In2Ga2SSe3 (P3m1)

The starting structure is that of GaSe (P6_3/mmc), with 1/4 of the Se replaced by S and 1/2 of the Ga replaced by In in one ordered arrangement.

PBE+D3(BJ): plane-wave DFT (our DFT code), gave the structure
G0W0@PBEsol: many-body GW (VASP), at the PBE+D3(BJ) geometry
SevenNet-0+D3(BJ): machine-learned potential, relaxed for itself

Computing times, on virtual CPUs of a shared Intel Xeon (Granite Rapids) server
Method | k-points | One run
PBE+D3(BJ) (our DFT code) | 8×8×2 | 73 s on 1 CPU
r2SCAN+D4 (VASP) | 8×8×2 | not given
HSE06 (our DFT code) | 4×4×1 | 3.5 min on 1 CPU
G0W0@PBEsol (VASP) | 4×4×1 | not given
SevenNet-0+D3(BJ) | n/a | under 1 s on 1 CPU
One run is the wall time to compute the 8-atom cell from scratch, at fixed geometry with those k-points, plus any analysis of its bands, orbitals and charges, which differs between methods.

The G0W0@PBEsol gap is rough, as its k-mesh is coarse. The formation energy's elemental references include the S8 molecule.

The crystal is trigonal, P3m1 (No. 156), with a = 3.847 Å, c = 16.293 Å. Its sites are S 1b (1/3, 2/3, 0.1014); Ga 1a (0, 0, 0.1610), 1b (1/3, 2/3, 0.6680); Se 1a (0, 0, 0.5975), 1b (1/3, 2/3, 0.4074), 1a (0, 0, 0.9139); In 1b (1/3, 2/3, 0.8288), 1a (0, 0, 0.3221).

Property | Method and value
Band gap (eV) | PBE+D3(BJ) gives 0.44, G0W0@PBEsol gives 1.08
Formation energy (eV/atom) | PBE+D3(BJ) gives −0.516, SevenNet-0+D3(BJ) gives −0.536
Volume per atom (Å³) | PBE+D3(BJ) gives 26.11, SevenNet-0+D3(BJ) gives 26.41
Bulk modulus (GPa) | PBE+D3(BJ) gives 29, SevenNet-0+D3(BJ) gives 32
Harmonic-mean electron mass (m_e) | PBE+D3(BJ) gives 0.103
Harmonic-mean hole mass (m_e) | PBE+D3(BJ) gives 0.18

In PBE+D3(BJ) the gap is direct; the valence edge is mainly Se p and S p.

At 0 K, PBE+D3(BJ) finds no imaginary vibration at the zone centre.